Relaxed structures: TiMo6

Films of TiMo6 with (100) faces were cut to different thicknesses. Each has the bulk's composition, and bare surfaces. The in-plane lattice was held at the bulk's, and all atoms relaxed.

The (100) surface of TiMo6 (Fmmm), 4.7 Å film, relaxed in r2SCAN:
21
Lattice="4.4834 0 0 -2.2417 15.5415 0 0 0 16.1256" pbc="T T F"
Mo 0 6.973 6.532
Mo 2.242 8.569 6.532
Ti 2.242 0 6.568
Mo 0 2.575 6.732
Mo 2.242 4.19 6.742
Mo 0 11.352 6.742
Mo 2.242 12.966 6.732
Ti 0 0 8.063
Mo 2.242 2.014 8.063
Mo 0 4.718 8.063
Mo 2.242 6.68 8.063
Mo 0 8.862 8.063
Mo 2.242 10.824 8.063
Mo 0 13.528 8.063
Mo 0 2.575 9.394
Mo 2.242 4.19 9.384
Mo 0 11.352 9.384
Mo 2.242 12.966 9.394
Ti 2.242 0 9.557
Mo 0 6.973 9.594
Mo 2.242 8.569 9.594

The (100) surface of TiMo6 (Fmmm), 4.7 Å film, relaxed in PBEsol:
21
Lattice="4.4556 0 0 -2.2278 15.4235 0 0 0 16.1256" pbc="T T F"
Mo 0 6.913 6.544
Mo 2.228 8.51 6.544
Ti 2.228 0 6.585
Mo 0 2.554 6.736
Mo 2.228 4.17 6.735
Mo 0 11.254 6.735
Mo 2.228 12.869 6.736
Ti 0 0 8.063
Mo 2.228 2.003 8.063
Mo 0 4.69 8.063
Mo 2.228 6.612 8.063
Mo 0 8.812 8.063
Mo 2.228 10.733 8.063
Mo 0 13.42 8.063
Mo 0 2.554 9.39
Mo 2.228 4.17 9.391
Mo 0 11.254 9.391
Mo 2.228 12.869 9.39
Ti 2.228 0 9.541
Mo 0 6.913 9.582
Mo 2.228 8.51 9.582

The (100) surface of TiMo6 (Fmmm), 6.3 Å film, relaxed in r2SCAN:
28
Lattice="4.4834 0 0 -2.2417 15.5415 0 0 0 17.6884" pbc="T T F"
Ti 2.242 0 6.326
Mo 0 1.956 6.611
Mo 2.242 13.585 6.611
Mo 2.242 4.389 6.677
Mo 0 6.716 6.682
Mo 2.242 8.826 6.682
Mo 0 11.152 6.677
Mo 2.242 2.249 7.993
Mo 0 4.418 7.962
Mo 2.242 6.638 7.992
Mo 0 8.904 7.992
Mo 2.242 11.124 7.962
Mo 0 13.293 7.993
Ti 0 0 8.1
Ti 2.242 0 9.589
Mo 0 2.249 9.695
Mo 2.242 4.418 9.727
Mo 0 6.638 9.696
Mo 2.242 8.904 9.696
Mo 0 11.124 9.727
Mo 2.242 13.293 9.695
Mo 0 4.389 11.011
Mo 2.242 6.716 11.006
Mo 0 8.826 11.006
Mo 2.242 11.152 11.011
Mo 2.242 1.956 11.077
Mo 0 13.585 11.077
Ti 0 0 11.363

The (100) surface of TiMo6 (Fmmm), 6.3 Å film, relaxed in PBEsol:
28
Lattice="4.4556 0 0 -2.2278 15.4235 0 0 0 17.6884" pbc="T T F"
Ti 2.228 0 6.41
Mo 0 2.09 6.659
Mo 2.228 4.423 6.687
Mo 0 6.603 6.67
Mo 2.228 8.82 6.67
Mo 0 11 6.687
Mo 2.228 13.334 6.659
Mo 2.228 2.222 8
Mo 0 4.382 7.986
Mo 2.228 6.602 8.006
Mo 0 8.821 8.006
Mo 2.228 11.042 7.986
Mo 0 13.201 8
Ti 0 0 8.095
Ti 2.228 0 9.594
Mo 0 2.222 9.689
Mo 2.228 4.382 9.703
Mo 0 6.602 9.683
Mo 2.228 8.821 9.683
Mo 0 11.042 9.703
Mo 2.228 13.201 9.689
Mo 2.228 2.09 11.03
Mo 0 4.423 11.002
Mo 2.228 6.603 11.018
Mo 0 8.82 11.018
Mo 2.228 11 11.002
Mo 0 13.334 11.03
Ti 0 0 11.278

The (100) surface of TiMo6 (Fmmm), 7.8 Å film, relaxed in r2SCAN:
35
Lattice="4.4834 0 0 -2.2417 15.5415 0 0 0 19.2512" pbc="T T F"
Ti 2.242 0 6.514
Mo 2.242 4.733 6.583
Mo 0 6.397 6.6
Mo 2.242 9.145 6.6
Mo 0 10.809 6.583
Mo 0 2.224 6.664
Mo 2.242 13.317 6.664
Mo 2.242 2.219 7.988
Mo 0 4.391 8.043
Mo 2.242 11.15 8.043
Mo 0 13.322 7.988
Ti 0 0 8.071
Mo 2.242 6.684 8.052
Mo 0 8.857 8.052
Ti 2.242 0 9.626
Mo 0 2.197 9.626
Mo 2.242 4.396 9.626
Mo 0 6.615 9.626
Mo 2.242 8.927 9.626
Mo 0 11.145 9.626
Mo 2.242 13.344 9.626
Ti 0 0 11.181
Mo 0 4.391 11.208
Mo 2.242 6.684 11.199
Mo 0 8.857 11.199
Mo 2.242 11.15 11.208
Mo 2.242 2.219 11.263
Mo 0 13.322 11.263
Mo 0 2.224 12.587
Mo 2.242 13.317 12.587
Ti 2.242 0 12.737
Mo 2.242 4.733 12.668
Mo 0 6.397 12.651
Mo 2.242 9.145 12.651
Mo 0 10.809 12.668

The (100) surface of TiMo6 (Fmmm), 7.8 Å film, relaxed in PBEsol:
35
Lattice="4.4556 0 0 -2.2278 15.4235 0 0 0 19.2512" pbc="T T F"
Ti 2.228 0 6.533
Mo 2.228 4.671 6.61
Mo 0 6.37 6.621
Mo 2.228 9.053 6.621
Mo 0 10.753 6.61
Mo 0 2.206 6.686
Mo 2.228 13.217 6.686
Mo 2.228 2.203 8.001
Mo 0 13.22 8.001
Ti 0 0 8.067
Mo 0 4.359 8.053
Mo 2.228 6.643 8.061
Mo 0 8.781 8.061
Mo 2.228 11.065 8.053
Ti 2.228 0 9.626
Mo 0 2.179 9.626
Mo 2.228 4.366 9.626
Mo 0 6.564 9.626
Mo 2.228 8.86 9.626
Mo 0 11.057 9.626
Mo 2.228 13.245 9.626
Ti 0 0 11.184
Mo 0 4.359 11.198
Mo 2.228 6.643 11.191
Mo 0 8.781 11.191
Mo 2.228 11.065 11.198
Mo 2.228 2.203 11.25
Mo 0 13.22 11.25
Mo 0 2.206 12.565
Mo 2.228 4.671 12.641
Mo 0 6.37 12.63
Mo 2.228 9.053 12.63
Mo 0 10.753 12.641
Mo 2.228 13.217 12.565
Ti 2.228 0 12.718
